Relaxed structures: Be3Zn3SeTe5

In Be3Zn3SeTe5, every Zn atom was replaced by Mg, Cd or Hg. Each began in the structure of Be3Zn3SeTe5, and the atoms and the lattice relaxed within its symmetry.

Be3Zn3SeTe5 (P3m1), relaxed in PBEsol (VASP):
{"group": "P3m1", "cell": {"a": 4.067, "c": 20.165}, "sites": [["Be", "1a", 0, 0, 0.1788], ["Be", "1a", 0, 0, 0.4982], ["Be", "1c", "2/3", "1/3", 0.6583], ["Se", "1a", 0, 0, 0.2895], ["Te", "1a", 0, 0, 0.6195], ["Te", "1a", 0, 0, 0.9588], ["Te", "1c", "2/3", "1/3", 0.1394], ["Te", "1c", "2/3", "1/3", 0.4596], ["Te", "1c", "2/3", "1/3", 0.7788], ["Zn", "1a", 0, 0, 0.83], ["Zn", "1c", "2/3", "1/3", 0.01], ["Zn", "1c", "2/3", "1/3", 0.3293]]}

Be3Zn3SeTe5 (P3m1), relaxed in SCAN+rVV10 (VASP):
{"group": "P3m1", "cell": {"a": 4.074, "c": 20.203}, "sites": [["Be", "1a", 0, 0, 0.1789], ["Be", "1a", 0, 0, 0.4979], ["Be", "1c", "2/3", "1/3", 0.6587], ["Se", "1a", 0, 0, 0.2893], ["Te", "1a", 0, 0, 0.6194], ["Te", "1a", 0, 0, 0.9591], ["Te", "1c", "2/3", "1/3", 0.139], ["Te", "1c", "2/3", "1/3", 0.4588], ["Te", "1c", "2/3", "1/3", 0.7795], ["Zn", "1a", 0, 0, 0.8303], ["Zn", "1c", "2/3", "1/3", 0.0102], ["Zn", "1c", "2/3", "1/3", 0.3288]]}

Be3Zn3SeTe5 (P3m1), relaxed in HSE06 (VASP):
{"group": "P3m1", "cell": {"a": 4.096, "c": 20.331}, "sites": [["Be", "1a", 0, 0, 0.1795], ["Be", "1a", 0, 0, 0.4986], ["Be", "1c", "2/3", "1/3", 0.6578], ["Se", "1a", 0, 0, 0.2893], ["Te", "1a", 0, 0, 0.6192], ["Te", "1a", 0, 0, 0.9586], ["Te", "1c", "2/3", "1/3", 0.14], ["Te", "1c", "2/3", "1/3", 0.4601], ["Te", "1c", "2/3", "1/3", 0.7777], ["Zn", "1a", 0, 0, 0.8294], ["Zn", "1c", "2/3", "1/3", 0.0103], ["Zn", "1c", "2/3", "1/3", 0.3295]]}

Be3Mg3SeTe5 (P3m1), relaxed in PBEsol (VASP):
{"group": "P3m1", "cell": {"a": 4.159, "c": 21.086}, "sites": [["Be", "1a", 0, 0, 0.1846], ["Be", "1a", 0, 0, 0.5004], ["Be", "1c", "2/3", "1/3", 0.6522], ["Mg", "1a", 0, 0, 0.8255], ["Mg", "1c", "2/3", "1/3", 0.0149], ["Mg", "1c", "2/3", "1/3", 0.3315], ["Se", "1a", 0, 0, 0.2897], ["Te", "1a", 0, 0, 0.6164], ["Te", "1a", 0, 0, 0.9563], ["Te", "1c", "2/3", "1/3", 0.1472], ["Te", "1c", "2/3", "1/3", 0.4641], ["Te", "1c", "2/3", "1/3", 0.7673]]}

Be3Mg3SeTe5 (P3m1), relaxed in r2SCAN (VASP):
{"group": "P3m1", "cell": {"a": 4.195, "c": 21.126}, "sites": [["Be", "1a", 0, 0, 0.1846], ["Be", "1a", 0, 0, 0.5001], ["Be", "1c", "2/3", "1/3", 0.6534], ["Mg", "1a", 0, 0, 0.8259], ["Mg", "1c", "2/3", "1/3", 0.0139], ["Mg", "1c", "2/3", "1/3", 0.3303], ["Se", "1a", 0, 0, 0.2899], ["Te", "1a", 0, 0, 0.6168], ["Te", "1a", 0, 0, 0.9569], ["Te", "1c", "2/3", "1/3", 0.1461], ["Te", "1c", "2/3", "1/3", 0.4629], ["Te", "1c", "2/3", "1/3", 0.7693]]}

Be3Mg3SeTe5 (P3m1), relaxed in SCAN+rVV10 (VASP):
{"group": "P3m1", "cell": {"a": 4.172, "c": 21.075}, "sites": [["Be", "1a", 0, 0, 0.1846], ["Be", "1a", 0, 0, 0.5002], ["Be", "1c", "2/3", "1/3", 0.6531], ["Mg", "1a", 0, 0, 0.8258], ["Mg", "1c", "2/3", "1/3", 0.0142], ["Mg", "1c", "2/3", "1/3", 0.3307], ["Se", "1a", 0, 0, 0.29], ["Te", "1a", 0, 0, 0.6166], ["Te", "1a", 0, 0, 0.9566], ["Te", "1c", "2/3", "1/3", 0.1462], ["Te", "1c", "2/3", "1/3", 0.4632], ["Te", "1c", "2/3", "1/3", 0.7687]]}

Be3Mg3SeTe5 (P3m1), relaxed in HSE06 (VASP):
{"group": "P3m1", "cell": {"a": 4.177, "c": 21.101}, "sites": [["Be", "1a", 0, 0, 0.1846], ["Be", "1a", 0, 0, 0.5004], ["Be", "1c", "2/3", "1/3", 0.6528], ["Mg", "1a", 0, 0, 0.8255], ["Mg", "1c", "2/3", "1/3", 0.0143], ["Mg", "1c", "2/3", "1/3", 0.3309], ["Se", "1a", 0, 0, 0.2898], ["Te", "1a", 0, 0, 0.6166], ["Te", "1a", 0, 0, 0.9566], ["Te", "1c", "2/3", "1/3", 0.1467], ["Te", "1c", "2/3", "1/3", 0.4636], ["Te", "1c", "2/3", "1/3", 0.7682]]}

Be3Cd3SeTe5 (P3m1), relaxed in PBEsol (VASP):
{"group": "P3m1", "cell": {"a": 4.193, "c": 21.199}, "sites": [["Be", "1a", 0, 0, 0.1823], ["Be", "1a", 0, 0, 0.5012], ["Be", "1c", "2/3", "1/3", 0.6517], ["Cd", "1a", 0, 0, 0.826], ["Cd", "1c", "2/3", "1/3", 0.0164], ["Cd", "1c", "2/3", "1/3", 0.3348], ["Se", "1a", 0, 0, 0.2868], ["Te", "1a", 0, 0, 0.6164], ["Te", "1a", 0, 0, 0.9558], ["Te", "1c", "2/3", "1/3", 0.1469], ["Te", "1c", "2/3", "1/3", 0.4662], ["Te", "1c", "2/3", "1/3", 0.7656]]}

Be3Cd3SeTe5 (P3m1), relaxed in r2SCAN (VASP):
{"group": "P3m1", "cell": {"a": 4.235, "c": 21.392}, "sites": [["Be", "1a", 0, 0, 0.1829], ["Be", "1a", 0, 0, 0.5015], ["Be", "1c", "2/3", "1/3", 0.6523], ["Cd", "1a", 0, 0, 0.826], ["Cd", "1c", "2/3", "1/3", 0.0161], ["Cd", "1c", "2/3", "1/3", 0.3344], ["Se", "1a", 0, 0, 0.2867], ["Te", "1a", 0, 0, 0.6164], ["Te", "1a", 0, 0, 0.9557], ["Te", "1c", "2/3", "1/3", 0.1467], ["Te", "1c", "2/3", "1/3", 0.4658], ["Te", "1c", "2/3", "1/3", 0.7659]]}

Be3Cd3SeTe5 (P3m1), relaxed in SCAN+rVV10 (VASP):
{"group": "P3m1", "cell": {"a": 4.201, "c": 21.29}, "sites": [["Be", "1a", 0, 0, 0.1824], ["Be", "1a", 0, 0, 0.5015], ["Be", "1c", "2/3", "1/3", 0.6523], ["Cd", "1a", 0, 0, 0.8261], ["Cd", "1c", "2/3", "1/3", 0.0162], ["Cd", "1c", "2/3", "1/3", 0.3353], ["Se", "1a", 0, 0, 0.2865], ["Te", "1a", 0, 0, 0.6164], ["Te", "1a", 0, 0, 0.9554], ["Te", "1c", "2/3", "1/3", 0.1462], ["Te", "1c", "2/3", "1/3", 0.4659], ["Te", "1c", "2/3", "1/3", 0.7659]]}

Be3Cd3SeTe5 (P3m1), relaxed in HSE06 (VASP):
{"group": "P3m1", "cell": {"a": 4.223, "c": 21.358}, "sites": [["Be", "1a", 0, 0, 0.183], ["Be", "1a", 0, 0, 0.5017], ["Be", "1c", "2/3", "1/3", 0.6517], ["Cd", "1a", 0, 0, 0.8255], ["Cd", "1c", "2/3", "1/3", 0.0162], ["Cd", "1c", "2/3", "1/3", 0.3347], ["Se", "1a", 0, 0, 0.2867], ["Te", "1a", 0, 0, 0.6163], ["Te", "1a", 0, 0, 0.9556], ["Te", "1c", "2/3", "1/3", 0.1471], ["Te", "1c", "2/3", "1/3", 0.4664], ["Te", "1c", "2/3", "1/3", 0.7651]]}

Be3Hg3SeTe5 (P3m1), relaxed in SCAN+rVV10 (VASP):
{"group": "P3m1", "cell": {"a": 4.198, "c": 21.192}, "sites": [["Be", "1a", 0, 0, 0.1806], ["Be", "1a", 0, 0, 0.5007], ["Be", "1c", "2/3", "1/3", 0.6526], ["Hg", "1a", 0, 0, 0.8279], ["Hg", "1c", "2/3", "1/3", 0.0171], ["Hg", "1c", "2/3", "1/3", 0.337], ["Se", "1a", 0, 0, 0.2846], ["Te", "1a", 0, 0, 0.6163], ["Te", "1a", 0, 0, 0.9554], ["Te", "1c", "2/3", "1/3", 0.1452], ["Te", "1c", "2/3", "1/3", 0.4657], ["Te", "1c", "2/3", "1/3", 0.7667]]}

Be3Hg3SeTe5 (P3m1), relaxed in HSE06 (VASP):
{"group": "P3m1", "cell": {"a": 4.238, "c": 21.259}, "sites": [["Be", "1a", 0, 0, 0.1811], ["Be", "1a", 0, 0, 0.5019], ["Be", "1c", "2/3", "1/3", 0.6523], ["Hg", "1a", 0, 0, 0.8263], ["Hg", "1c", "2/3", "1/3", 0.0161], ["Hg", "1c", "2/3", "1/3", 0.3365], ["Se", "1a", 0, 0, 0.2854], ["Te", "1a", 0, 0, 0.6165], ["Te", "1a", 0, 0, 0.9557], ["Te", "1c", "2/3", "1/3", 0.1461], ["Te", "1c", "2/3", "1/3", 0.4668], ["Te", "1c", "2/3", "1/3", 0.7653]]}

Be3Cd3SeTe5 (P3m1), held on the lattice of Be3Zn3SeTe5, relaxed in PBEsol (VASP):
{"group": "P3m1", "cell": {"a": 4.067, "c": 20.165}, "sites": [["Be", "1a", 0, 0, 0.181], ["Be", "1a", 0, 0, 0.4996], ["Be", "1c", "2/3", "1/3", 0.6489], ["Cd", "1a", 0, 0, 0.8259], ["Cd", "1c", "2/3", "1/3", 0.0178], ["Cd", "1c", "2/3", "1/3", 0.3357], ["Se", "1a", 0, 0, 0.2875], ["Te", "1a", 0, 0, 0.6165], ["Te", "1a", 0, 0, 0.9561], ["Te", "1c", "2/3", "1/3", 0.1491], ["Te", "1c", "2/3", "1/3", 0.4679], ["Te", "1c", "2/3", "1/3", 0.764]]}

Be3Cd3SeTe5 (P3m1), held on the lattice of Be3Zn3SeTe5, relaxed in r2SCAN (VASP):
{"group": "P3m1", "cell": {"a": 4.1, "c": 20.318}, "sites": [["Be", "1a", 0, 0, 0.1816], ["Be", "1a", 0, 0, 0.4999], ["Be", "1c", "2/3", "1/3", 0.6497], ["Cd", "1a", 0, 0, 0.8259], ["Cd", "1c", "2/3", "1/3", 0.0174], ["Cd", "1c", "2/3", "1/3", 0.3352], ["Se", "1a", 0, 0, 0.2874], ["Te", "1a", 0, 0, 0.6164], ["Te", "1a", 0, 0, 0.9561], ["Te", "1c", "2/3", "1/3", 0.1486], ["Te", "1c", "2/3", "1/3", 0.4672], ["Te", "1c", "2/3", "1/3", 0.7645]]}

Be3Cd3SeTe5 (P3m1), held on the lattice of Be3Zn3SeTe5, relaxed in SCAN+rVV10 (VASP):
{"group": "P3m1", "cell": {"a": 4.076, "c": 20.196}, "sites": [["Be", "1a", 0, 0, 0.1811], ["Be", "1a", 0, 0, 0.4997], ["Be", "1c", "2/3", "1/3", 0.6497], ["Cd", "1a", 0, 0, 0.8261], ["Cd", "1c", "2/3", "1/3", 0.0174], ["Cd", "1c", "2/3", "1/3", 0.3357], ["Se", "1a", 0, 0, 0.2871], ["Te", "1a", 0, 0, 0.6166], ["Te", "1a", 0, 0, 0.956], ["Te", "1c", "2/3", "1/3", 0.1483], ["Te", "1c", "2/3", "1/3", 0.4674], ["Te", "1c", "2/3", "1/3", 0.7648]]}

Be3Cd3SeTe5 (P3m1), held on the lattice of Be3Zn3SeTe5, relaxed in HSE06 (VASP):
{"group": "P3m1", "cell": {"a": 4.096, "c": 20.332}, "sites": [["Be", "1a", 0, 0, 0.1818], ["Be", "1a", 0, 0, 0.5002], ["Be", "1c", "2/3", "1/3", 0.6493], ["Cd", "1a", 0, 0, 0.8255], ["Cd", "1c", "2/3", "1/3", 0.0176], ["Cd", "1c", "2/3", "1/3", 0.3355], ["Se", "1a", 0, 0, 0.2874], ["Te", "1a", 0, 0, 0.6164], ["Te", "1a", 0, 0, 0.9559], ["Te", "1c", "2/3", "1/3", 0.1489], ["Te", "1c", "2/3", "1/3", 0.4678], ["Te", "1c", "2/3", "1/3", 0.7638]]}
